Relaxed structures: Ge2Si7C

In Ge2Si7C, every Si atom was replaced by Sn or Pb. Each began in the structure of Ge2Si7C, and the atoms and the lattice relaxed within its symmetry.

Ge2Sn7C (Imm2), unstable to distortion according to a learned potential, relaxed in PBEsol (VASP):
{"group": "Imm2", "cell": {"a": 4.247, "b": 4.269, "c": 30.954}, "sites": [["C", "2a", 0, 0, 0.9424], ["Ge", "2a", 0, 0, 0.7578], ["Ge", "2b", 0, 0.5, 0.9162], ["Sn", "2a", 0, 0, 0.1494], ["Sn", "2a", 0, 0, 0.3655], ["Sn", "2a", 0, 0, 0.5349], ["Sn", "2b", 0, 0.5, 0.092], ["Sn", "2b", 0, 0.5, 0.3085], ["Sn", "2b", 0, 0.5, 0.4755], ["Sn", "2b", 0, 0.5, 0.7079]]}
